Crystal record: Mn5S2Te3 (R3m)

Mn5S2Te3 was modelled from Zn5S2Te3 (R3m; itself made from ZnTe by substitution) by replacing Zn by Mn.

Method
The geometry is from r2SCAN (500 eV cutoff) under symmetry constraints. Single-point runs followed with the hybrid HSE06.

Computing times, on virtual CPUs of a shared Intel Xeon server
Method | k-points | One run
r2SCAN | 9×9×9 | 3.1 min on 16 CPUs
HSE06 | 5×5×5 | 3.4 min on 12 CPUs
HSEsol | 5×5×5 | 3.5 min on 12 CPUs
PBEsol+DMFT (w2dynamics) | 10×10×10 | not given
One run is the wall time to compute the 10-atom cell from scratch, at fixed geometry with those k-points, plus any analysis of its bands, orbitals and charges, which differs between methods. DMFT's k-points and times are for primitive cells, which can have fewer atoms, and one run covers its bands and all the iterations of its loop.

Spin-orbit coupling is left out of the properties listed below, though the crystal holds Te. The formation energy's elemental references include antiferromagnetic fcc Mn and the S8 molecule. Bulk Mn5S2Te3 was computed with parallel spins. At its relaxed geometry under PBEsol, the lower of two antiparallel starts ends about 280 meV per magnetic atom lower, so the moment, gap and stability given are not the ground state's.

Structure
{"space_group": "R3m (No. 160, hexagonal axes)", "abc_angstrom": [4.282, 4.282, 53.075], "angles": [90, 90, 120], "sites": [["S", "3a", 0, 0, 0.8508], ["S", "3a", 0, 0, 0.6478], ["Mn", "3a", 0, 0, 0.6934], ["Mn", "3a", 0, 0, 0.0996], ["Mn", "3a", 0, 0, 0.5061], ["Mn", "3a", 0, 0, 0.8965], ["Mn", "3a", 0, 0, 0.303], ["Te", "3a", 0, 0, 0.0479], ["Te", "3a", 0, 0, 0.454], ["Te", "3a", 0, 0, 0.2509]]}

Stability
At 0 K, the machine-learned potential PET-OMat-S finds no imaginary vibration in a supercell of 40 atoms.

Properties
Property | Method and value
Band gap (eV) | r2SCAN gives 0.29, HSE06 gives 1.01
Formation energy (eV/atom) | r2SCAN gives −0.702
Spin moment per atom (μB) | r2SCAN gives 2.50, HSE06 gives 2.50
Volume per atom (Å³) | r2SCAN gives 28.09

The r2SCAN gap is so narrow that the bands may be crossed or inverted. PBEsol in a DFT program disagrees on the formation energy, giving −0.016 eV/atom. The machine-learned potential PET-OMat-S disagrees on the formation energy, giving −0.211 eV/atom. Dynamical mean-field theory (PBEsol+DMFT in w2dynamics; U = 6 eV and J = 0.76 eV on Mn d; a static U of 3 eV on S p and 2 eV on Te p) describes the paramagnet at 600 K. Such results depend on U and J, and a gap is typically 0.6 eV off. The paramagnet is an insulator, whose states are 32% Mn d just below the gap and 91% just above. It has a gap of about 0.6 eV and unscreened d moments of up to 4.5 μB.